Rb2FeSe2 (Ibam)

Rb2FeSe2 was built from K2MnSe2 (Ibam) by replacing Mn by Fe, then replacing K by Rb.

The DFT code relaxed the cell in r2SCAN, with the DFT code's soft PAW datasets, plane waves to 500 eV, Gaussian smearing of 0.02 eV. A copy was also relaxed with the hybrid HSE06, PBEsol and the machine-learned potential PET-OMat-S.

Computing times, on virtual CPUs of a shared AMD EPYC server
Method | k-points | One run
r2SCAN | 6×6×6 | 3.9 min on 2 CPUs
PBEsol | 6×6×6 | 2 min on 2 CPUs
r2SCAN+rVV10 | 6×6×6 | 2.8 min on 2 CPUs
HSE06 | 3×3×3 | 2.5 min on 4 CPUs
HISS | 3×3×3 | 2 min on 4 CPUs
PET-OMat-S | n/a | under 1 s on 1 CPU
PBEsol+DMFT (w2dynamics) | 6×6×6 | not given
One run is the wall time to compute the 10-atom cell from scratch, at fixed geometry with those k-points, plus any analysis of its bands, orbitals and charges, which differs between methods. Semilocal runs correct the energies, forces and stresses of HSE06 and HISS for a coarse k-mesh, and a single run's time leaves them out. DMFT's k-points and times are for primitive cells, which can have fewer atoms, and one run covers its bands and all the iterations of its loop.

The HSE06 k-mesh is coarse, which can put its gap about 0.05 eV off. Bulk Rb2FeSe2 was computed with parallel spins. At its relaxed geometry under PBEsol, the lower of two antiparallel starts ends within 15 meV per magnetic atom, so the true order is left open. A review of the runs doubts the band gap from HSE06, as the run may have ended in a false, metastable or unconverged electronic or spin state.

Property | Method and value
Band gap (eV) | r2SCAN gives 1.20, HSE06 gives 0.83, PBEsol gives 0.37
Formation energy (eV/atom) | r2SCAN gives −1.046, HSE06 gives −1.054, PBEsol gives −0.770, PET-OMat-S gives −0.782
Spin moment per atom (μB) | r2SCAN gives 0.80, HSE06 gives 0.80, PBEsol gives 0.80
Volume per atom (Å³) | r2SCAN gives 31.93, HSE06 gives 32.53, PBEsol gives 30.66, PET-OMat-S gives 33.01
Bulk modulus (GPa) | r2SCAN gives 23, PBEsol gives 22, PET-OMat-S gives 18
Shear modulus (GPa) | r2SCAN gives 9, PBEsol gives 9, PET-OMat-S gives 9
Debye temperature from elasticity (K) | r2SCAN gives 160, PBEsol gives 161, PET-OMat-S gives 158

In r2SCAN the conduction edge is mainly Fe d. The hybrid HISS in a DFT program disagrees on the band gap, giving 2.22 eV. Dynamical mean-field theory (PBEsol+DMFT in w2dynamics; U = 6.6 eV and J = 0.82 eV on Fe d; a static U of 3 eV on Se p) describes the paramagnet at 600 K. Such results depend on U and J, and a gap is typically 0.6 eV off. The paramagnet is an insulator, whose states are 84% Fe d just below the gap and 13% just above. It has a gap of about 1.2 eV and unscreened d moments of up to 3.8 μB.

At 0 K, PBEsol finds no imaginary vibration at the zone centre.

{"space_group": "Ibam (No. 72)", "abc_angstrom": [7.31, 13.768, 6.345], "angles": [90, 90, 90], "sites": [["Rb", "8j", 0.3341, 0.1466, 0], ["Fe", "4a", 0, 0, 0.25], ["Se", "8j", 0.3173, 0.4007, 0]]}